Relaxed structures: Ge3Si3N8

The amount of O in Ge3Si3N8 was varied, by putting it in place of one N atom (next to 3 Ge) in cells of 28 and 14 atoms. In each cell the atoms and the lattice relaxed.

O substituting for N (next to 3 Ge) in Ge3Si3N8 (P-6), 6.25% O, spin-polarized, relaxed in r2SCAN (VASP):
{"group": "P-6", "cell": {"a": 7.886, "c": 5.989}, "sites": [["Ge", "3j", 0.1725, 0.3992, 0], ["Ge", "3k", 0.1655, 0.3872, 0.5], ["N", "1c", "1/3", "2/3", 0], ["N", "2i", "2/3", "1/3", 0.2494], ["N", "3j", 0.3485, 0.3079, 0], ["N", "3k", 0.3454, 0.2995, 0.5], ["N", "6l", 0.0164, 0.3126, 0.2466], ["O", "1d", "1/3", "2/3", 0.5], ["Si", "6l", 0.4147, 0.2372, 0.2487]]}

O substituting for N (next to 3 Ge) in Ge3Si3N8 (P-6), 12.5% O, relaxed in r2SCAN (VASP):
{"group": "P-6", "cell": {"a": 7.96, "c": 2.994}, "sites": [["Ge", "3k", 0.2788, 0.1136, 0.5], ["N", "1c", "1/3", "2/3", 0], ["N", "3j", 0.3556, 0.0376, 0], ["N", "3k", 0.0143, 0.635, 0.5], ["O", "1b", 0, 0, 0.5], ["Si", "3j", 0.0829, 0.5698, 0]]}
